Relaxed structures: Ag8Hg4Sn4S11ClSe4

A second Cl atom was put on S sites at different distances from the first, in Cl-doped Ag2HgSnS3Se. All runs used one cell of 32 atoms, in which the atoms and the lattice relaxed.

Ag8Hg4Sn4S11ClSe4 (Cm), relaxed in r2SCAN:
{"group": "Cm", "cell": {"a": 14.676, "b": 16.428, "c": 8.468, "beta": 125.11}, "sites": [["Ag", "4b", 0.0324, 0.1335, 0.0297], ["Ag", "4b", 0.4963, 0.3645, 0.4927], ["Ag", "4b", 0.4973, 0.1229, 0.0006], ["Ag", "4b", 0.498, 0.134, 0.5056], ["Cl", "2a", 0.3523, 0.5, 0.8739], ["Hg", "2a", 0.2132, 0.5, 0.4158], ["Hg", "2a", 0.2514, 0, 0.5025], ["Hg", "4b", 0.2436, 0.2483, 0.994], ["S", "2a", 0.3674, 0, 0.8774], ["S", "4b", 0.1148, 0.3669, 0.3701], ["S", "4b", 0.1165, 0.3788, 0.8691], ["S", "4b", 0.1209, 0.1175, 0.8575], ["S", "4b", 0.1241, 0.1304, 0.382], ["S", "4b", 0.3583, 0.2497, 0.3686], ["Se", "2a", 0.3714, 0.5, 0.3574], ["Se", "2a", 0.3718, 0, 0.3579], ["Se", "4b", 0.372, 0.2568, 0.8635], ["Sn", "2a", 0.2318, 0.5, 0.9895], ["Sn", "2a", 0.2462, 0, 0.9877], ["Sn", "4b", 0.2443, 0.2509, 0.493]]}

Ag8Hg4Sn4S11ClSe4 (Cm), relaxed in PBEsol:
{"group": "Cm", "cell": {"a": 14.451, "b": 16.287, "c": 8.4, "beta": 125.37}, "sites": [["Ag", "4b", 0.0311, 0.1328, 0.0285], ["Ag", "4b", 0.497, 0.3655, 0.4942], ["Ag", "4b", 0.4985, 0.1336, 0.506], ["Ag", "4b", 0.4988, 0.1222, 0.0036], ["Cl", "2a", 0.3563, 0.5, 0.87], ["Hg", "2a", 0.2155, 0.5, 0.4205], ["Hg", "2a", 0.2497, 0, 0.502], ["Hg", "4b", 0.2428, 0.2492, 0.9937], ["S", "2a", 0.3701, 0, 0.8771], ["S", "4b", 0.1119, 0.3683, 0.368], ["S", "4b", 0.1125, 0.3775, 0.8658], ["S", "4b", 0.1182, 0.1189, 0.8558], ["S", "4b", 0.1205, 0.1291, 0.3776], ["S", "4b", 0.3617, 0.2498, 0.3682], ["Se", "2a", 0.3743, 0, 0.364], ["Se", "2a", 0.3744, 0.5, 0.3627], ["Se", "4b", 0.3743, 0.2555, 0.868], ["Sn", "2a", 0.2326, 0.5, 0.9877], ["Sn", "2a", 0.2466, 0, 0.9885], ["Sn", "4b", 0.2445, 0.2508, 0.4919]]}

Ag4Hg2Sn2S5ClSe2 (P1), close pair, relaxed in r2SCAN:
32
Lattice="8.2071 -0.0388 -0.1238 -4.1882 8.1485 6.2646 -4.1128 -8.0656 6.2001" pbc="T T T"
Cl 0.624 -0.097 1.236
Se 4.767 0.069 1.656
Sn 1.974 -4.054 3.084
Hg 2.794 -0.306 3.187
Sn 1.936 3.956 3.164
Hg -2.068 -3.596 3.285
Sn -1.34 0.195 3.577
S 1.906 -6.006 4.543
S 1.853 1.942 4.514
S 1.819 -2.134 4.61
S 1.861 5.943 4.56
S -2.364 -1.791 4.935
Cl -2.333 2.261 5.051
Ag 4.092 -6.244 5.669
Ag 4.022 6.005 5.752
Ag -0.119 -6.127 6.201
Ag -0.279 -2.301 6.208
Ag 3.766 -2.184 6.294
Ag 3.486 1.978 6.37
Ag 0.183 2.257 6.371
Ag 0.021 6.145 6.362
Se 0.007 -0.044 7.733
Se -4.213 -4.369 7.816
Se -4.272 4.229 7.831
S -0.222 -4.168 7.898
S -4.331 -0.038 7.879
S -0.235 4.167 7.957
Hg 1.927 -3.666 9.125
Hg -2.144 0.062 9.253
Sn -6.188 0.159 9.428
S -6.158 2.138 10.793
S -6.081 -1.779 10.911

Ag4Hg2Sn2S5ClSe2 (P1), close pair, relaxed in PBEsol:
32
Lattice="8.1664 -0.0705 -0.1266 -4.2031 8.1604 6.119 -4.0658 -8.0272 6.0319" pbc="T T T"
Cl 0.458 -0.116 1.236
Se 4.638 0.026 1.6
Sn 2.006 -4.045 2.987
Hg 2.638 -0.138 3.144
Sn 1.927 3.977 3.071
Hg -2.063 -3.636 3.193
Sn -1.383 0.246 3.466
S 1.931 -6.013 4.453
S 1.887 -2.129 4.526
S 1.799 1.965 4.468
S 1.844 5.958 4.496
S -2.313 -1.802 4.806
Cl -2.369 2.357 4.947
Ag 4.111 -6.23 5.501
Ag 4.027 5.957 5.553
Ag -0.192 -2.309 5.93
Ag -0.037 -6.073 6.047
Ag 3.822 -2.165 6.13
Ag 3.482 1.973 6.237
Ag 0.031 2.136 6.212
Ag 0.04 6.097 6.238
Se -0.03 -0.119 7.502
Se -4.187 -4.325 7.571
S -0.172 -4.123 7.638
S -4.297 -0.012 7.642
Se -4.273 4.259 7.605
S -0.211 4.106 7.699
Hg 1.942 -3.64 8.9
Hg -2.149 0.097 9.036
Sn -6.17 0.201 9.187
S -6.125 2.18 10.578
S -6.004 -1.738 10.683

Ag4Hg2Sn2S5ClSe2 (P1), middle pair, relaxed in r2SCAN:
32
Lattice="8.402 0.0271 -0.1879 -4.2656 8.0121 6.2802 -4.3185 -8.0473 6.2917" pbc="T T T"
Se 4.012 0.248 1.599
Cl -0.485 0.085 1.989
Sn 2.072 -3.995 3.092
Sn 5.966 0.064 3.211
Hg -1.524 3.834 3.253
Sn 2.679 3.961 3.419
Hg 2.301 0.219 3.64
S 2.133 -2.102 4.623
S -2.322 -1.961 4.738
S -2.446 1.994 4.818
S 1.825 5.951 4.888
S 1.674 2.148 4.973
Ag 4.183 5.963 5.546
Ag -0.014 -6.03 5.844
Ag 4.15 -5.618 5.781
Ag -0.083 -1.964 5.808
Ag 3.848 2.007 6.275
Ag -0.457 2.001 6.39
Ag -0.189 6.076 6.41
Ag -4.299 -2.156 6.455
Cl 0.665 -4.013 7.334
Se -0.183 -0.209 7.819
S -0.268 4.029 7.894
Se -4.248 4.234 7.86
Se -3.805 -4.184 8.018
S -4.487 -0.073 7.974
Sn 1.953 -0.091 9.223
Hg 1.988 3.976 9.185
Hg -2.321 -0.304 9.45
S -2.174 2.017 10.736
S -6.362 -2.017 10.941
S -6.437 1.84 10.89

Ag4Hg2Sn2S5ClSe2 (P1), middle pair, relaxed in PBEsol:
32
Lattice="8.3474 0.026 -0.1804 -4.2362 7.9887 6.1459 -4.2873 -8.0106 6.1414" pbc="T T T"
Se 4.013 0.243 1.517
Cl -0.419 0.077 1.937
Sn 2.048 -3.982 3.037
Sn 5.964 0.059 3.153
Hg -1.585 3.849 3.189
Sn 2.641 3.923 3.324
Hg 2.308 0.204 3.524
S 2.132 -2.077 4.569
S -2.035 6.003 4.592
S -2.289 -1.972 4.688
S -2.424 2 4.762
S 1.79 5.923 4.79
S 1.666 2.103 4.885
Ag 4.126 5.888 5.363
Ag 4.142 -5.632 5.624
Ag 0.002 -5.995 5.71
Ag -0.059 -1.921 5.669
Ag 3.844 2.026 6.094
Ag -0.433 2.041 6.241
Ag -4.241 -2.101 6.322
Ag -0.193 6.046 6.287
Cl 0.561 -3.977 7.188
Se -0.188 -0.168 7.605
S -0.245 4.022 7.709
Se -4.244 4.22 7.653
Se -3.841 -4.164 7.803
S -4.42 -0.036 7.751
Sn 1.955 -0.067 9.011
Hg 1.975 3.986 9.014
Hg -2.296 -0.288 9.231
S -2.156 1.986 10.541
S -6.374 1.86 10.692

Ag4Hg2Sn2S5ClSe2 (Cm), far pair, relaxed in r2SCAN:
{"group": "Cm", "cell": {"a": 14.72, "b": 16.069, "c": 8.395, "beta": 123.54}, "sites": [["Ag", "4b", 0.0091, 0.3775, 0.5195], ["Ag", "4b", 0.0172, 0.1443, 0.5364], ["Ag", "4b", 0.461, 0.3716, 0.0025], ["Ag", "4b", 0.4769, 0.1365, 0.9674], ["Cl", "2a", 0.0853, 0.5, 0.9944], ["Cl", "2a", 0.1435, 0, 0.1722], ["Hg", "2a", 0.2604, 0.5, 0.9436], ["Hg", "2a", 0.2856, 0, 0.9838], ["Hg", "4b", 0.2623, 0.2714, 0.4997], ["S", "4b", 0.1522, 0.2595, 0.6702], ["S", "4b", 0.3698, 0.373, 0.1718], ["S", "4b", 0.3706, 0.1257, 0.6058], ["S", "4b", 0.3817, 0.1339, 0.1434], ["S", "4b", 0.4033, 0.3808, 0.6705], ["Se", "2a", 0.1309, 0, 0.6184], ["Se", "2a", 0.1436, 0.5, 0.5802], ["Se", "4b", 0.1246, 0.2438, 0.1317], ["Sn", "2a", 0.267, 0, 0.521], ["Sn", "2a", 0.2777, 0.5, 0.4496], ["Sn", "4b", 0.2529, 0.2513, 0.014]]}

Ag4Hg2Sn2S5ClSe2 (Cm), far pair, relaxed in PBEsol:
{"group": "Cm", "cell": {"a": 14.46, "b": 16.007, "c": 8.327, "beta": 123.93}, "sites": [["Ag", "4b", 0.0081, 0.3761, 0.5129], ["Ag", "4b", 0.0186, 0.1418, 0.541], ["Ag", "4b", 0.4563, 0.3735, 0.9966], ["Ag", "4b", 0.4789, 0.1366, 0.9693], ["Cl", "2a", 0.0869, 0.5, 0.0017], ["Cl", "2a", 0.142, 0, 0.1688], ["Hg", "2a", 0.2658, 0.5, 0.9509], ["Hg", "2a", 0.2863, 0, 0.9872], ["Hg", "4b", 0.2608, 0.2683, 0.4991], ["S", "4b", 0.1485, 0.2591, 0.6619], ["S", "4b", 0.3738, 0.3733, 0.1787], ["S", "4b", 0.3755, 0.1269, 0.6113], ["S", "4b", 0.3858, 0.133, 0.1455], ["S", "4b", 0.4021, 0.3801, 0.6687], ["Se", "2a", 0.129, 0, 0.6195], ["Se", "2a", 0.1411, 0.5, 0.5838], ["Se", "4b", 0.1206, 0.2413, 0.1273], ["Sn", "2a", 0.269, 0, 0.5234], ["Sn", "2a", 0.2731, 0.5, 0.4448], ["Sn", "4b", 0.253, 0.251, 0.0123]]}
